Relaxed structures: GaAl2As2Sb

In GaAl2As2Sb, a fraction x of the Ga atoms was replaced by In. Every composition used one cell of 12 atoms with 2 of these sites, and the atoms and the lattice relaxed.

InAl2As2Sb (Cm), relaxed in PBEsol (VASP):
{"group": "Cm", "cell": {"a": 7.285, "b": 12.689, "c": 4.2, "beta": 125.2}, "sites": [["Al", "4b", 0.4887, 0.3222, 0.9886], ["As", "4b", 0.2618, 0.3236, 0.2617], ["In", "2a", 0.0252, 0.5, 0.0254], ["Sb", "2a", 0.2237, 0, 0.2238]]}
